Relaxed structures: ThAu

Biaxial strain was applied to ThAu in the (001) plane. Positive strain is tensile. The atoms and the rest of the lattice relaxed, so that the only stress is the imposed one.

ThAu (Cmcm), -3% biaxial strain in the (001) plane, relaxed in r2SCAN (our DFT code):
{"group": "Cmcm", "cell": {"a": 3.736, "b": 11.458, "c": 4.758}, "sites": [["Au", "4c", 0, 0.4224, 0.25], ["Th", "4c", 0, 0.1479, 0.25]]}

ThAu (Cmcm), -3% biaxial strain in the (001) plane, relaxed in PBEsol (VASP):
{"group": "Cmcm", "cell": {"a": 3.668, "b": 11.358, "c": 4.702}, "sites": [["Au", "4c", 0, 0.4244, 0.25], ["Th", "4c", 0, 0.1492, 0.25]]}

ThAu (Cmcm), -1.5% biaxial strain in the (001) plane, relaxed in r2SCAN (our DFT code):
{"group": "Cmcm", "cell": {"a": 3.793, "b": 11.635, "c": 4.671}, "sites": [["Au", "4c", 0, 0.4229, 0.25], ["Th", "4c", 0, 0.148, 0.25]]}

ThAu (Cmcm), -1.5% biaxial strain in the (001) plane, relaxed in PBEsol (VASP):
{"group": "Cmcm", "cell": {"a": 3.725, "b": 11.534, "c": 4.619}, "sites": [["Au", "4c", 0, 0.4245, 0.25], ["Th", "4c", 0, 0.1491, 0.25]]}

ThAu (Cmcm), +1.5% biaxial strain in the (001) plane, relaxed in r2SCAN (our DFT code):
{"group": "Cmcm", "cell": {"a": 3.909, "b": 11.99, "c": 4.503}, "sites": [["Au", "4c", 0, 0.4231, 0.25], ["Th", "4c", 0, 0.1487, 0.25]]}

ThAu (Cmcm), +3% biaxial strain in the (001) plane, relaxed in r2SCAN (our DFT code):
{"group": "Cmcm", "cell": {"a": 3.967, "b": 12.167, "c": 4.415}, "sites": [["Au", "4c", 0, 0.4232, 0.25], ["Th", "4c", 0, 0.1493, 0.25]]}

ThAu (Cmcm), +3% biaxial strain in the (001) plane, relaxed in PBEsol (VASP):
{"group": "Cmcm", "cell": {"a": 3.895, "b": 12.061, "c": 4.365}, "sites": [["Au", "4c", 0, 0.4241, 0.25], ["Th", "4c", 0, 0.1502, 0.25]]}

ThAu (Cmcm), +3% biaxial strain in the (001) plane, other dimensions held, relaxed in r2SCAN (our DFT code):
{"group": "Cmcm", "cell": {"a": 3.967, "b": 12.167, "c": 4.585}, "sites": [["Au", "4c", 0, 0.4225, 0.25], ["Th", "4c", 0, 0.1465, 0.25]]}

ThAu (Cmcm), +3% biaxial strain in the (001) plane, other dimensions held, relaxed in PBEsol (VASP):
{"group": "Cmcm", "cell": {"a": 3.895, "b": 12.061, "c": 4.537}, "sites": [["Au", "4c", 0, 0.4238, 0.25], ["Th", "4c", 0, 0.1471, 0.25]]}
